Relaxed structures: Sc4Y2O9

The amount of N in Sc4Y2O9 was varied, by putting it in place of one O atom (site 3 of 5) in cells of 30 and 15 atoms. In each cell the atoms and the lattice relaxed.

N substituting for O (site 3 of 5) in Sc4Y2O9 (R3), 5.56% N, spin-polarized, relaxed in PBEsol:
30
Lattice="2.9617 5.1864 -0.0197 -5.9402 0.0097 0.0293 -3.0241 -1.7368 11.4642" pbc="T T T"
O -1.915 0.198 0.022
O -4.854 1.58 0.03
Sc -0.959 1.687 1.519
Sc -3.911 3.478 1.536
O 0.005 3.464 1.471
Sc -3.945 0.032 1.556
O -5.898 0.001 2.043
O -2.95 1.741 2.048
O -0.836 1.842 3.604
O -4.102 3.518 3.618
O -3.865 -0.148 3.692
Y -2.948 1.772 4.344
Y -5.94 0.012 4.514
Sc 0.022 3.427 4.555
O -4.871 1.938 5.741
O -1.84 3.298 5.726
N -2.125 -0.016 5.785
O -6.062 -0.003 7.115
Sc -1.145 1.758 7.243
Sc -3.995 -0.006 7.259
Sc -4.099 3.402 7.265
O -3.078 1.733 7.786
O -0.103 3.437 7.8
O -4.223 0.037 9.352
O -1.034 1.533 9.351
O -3.914 3.586 9.368
Y -0.089 3.446 10.071
Y -3.065 1.722 10.181
Sc -6.024 0.001 10.349
O -5.212 1.697 11.454

N substituting for O (site 3 of 5) in Sc4Y2O9 (R3), 5.56% N, spin-polarized, relaxed in r2SCAN:
30
Lattice="2.9344 5.284 0.0138 -5.8929 0.0141 -0.0354 -2.8736 -1.7654 11.5277" pbc="T T T"
O -1.946 0.24 0.019
O -4.861 1.595 -0.029
Sc -3.838 0.04 1.535
Sc -0.886 1.708 1.518
Sc -3.827 3.548 1.526
O 0.028 3.529 1.482
O -5.816 -0.001 1.99
O -2.9 1.787 2.04
O -0.769 1.872 3.622
O -4.02 3.591 3.615
O -3.778 -0.149 3.686
Y -2.898 1.816 4.35
Y -5.865 0.015 4.482
Sc 0.043 3.485 4.595
N -2.106 -0.01 5.776
O -4.822 2.023 5.755
O -1.811 3.328 5.764
O -5.931 0.004 7.097
Sc -3.873 -0.004 7.303
Sc -0.999 1.806 7.292
Sc -3.932 3.459 7.277
O -2.963 1.758 7.813
O -0.01 3.519 7.866
O -4.077 0.039 9.398
O -0.913 1.567 9.413
O -3.761 3.658 9.397
Y -2.96 1.755 10.225
Y 0.002 3.518 10.154
Sc -5.891 0.008 10.368
O -5.08 1.736 11.474

N substituting for O (site 3 of 5) in Sc4Y2O9 (R3), 11.1% N, spin-polarized, relaxed in PBEsol:
15
Lattice="2.9738 5.1891 -0.0432 -5.9541 0.0039 0.0846 -0.0802 -3.4617 5.7298" pbc="T T T"
O -1.859 0.189 0.031
O -4.808 1.574 0.07
N -2.093 3.446 0.072
O -0.095 3.462 1.383
Sc -1.082 1.674 1.536
Sc 1.978 3.468 1.475
Sc -4.081 0.041 1.585
O -0.043 0.002 2.062
O -3.035 1.72 2.104
O -1.225 -1.688 3.601
O -0.907 1.862 3.624
O -3.941 -0.167 3.736
Y -3.022 1.764 4.38
Y -0.07 -0.002 4.467
Sc -3.015 -1.761 4.628

N substituting for O (site 3 of 5) in Sc4Y2O9 (R3), 11.1% N, spin-polarized, relaxed in r2SCAN:
15
Lattice="2.961 5.3026 0.0041 -5.9056 -0.0091 0.0163 -0.0209 -3.5188 5.7608" pbc="T T T"
O -1.893 0.229 0.04
O -4.814 1.556 0.018
N -2.132 3.506 0.022
O -0.064 3.536 1.391
Sc -0.993 1.703 1.53
Sc 2.003 3.562 1.542
Sc -3.959 0.054 1.552
O -0.002 -0.003 2.068
O -2.977 1.772 2.089
O -1.166 -1.712 3.625
O -0.828 1.901 3.637
O -3.847 -0.166 3.718
Y -2.962 1.807 4.38
Y -0.038 -0.004 4.489
Sc -2.97 -1.807 4.622
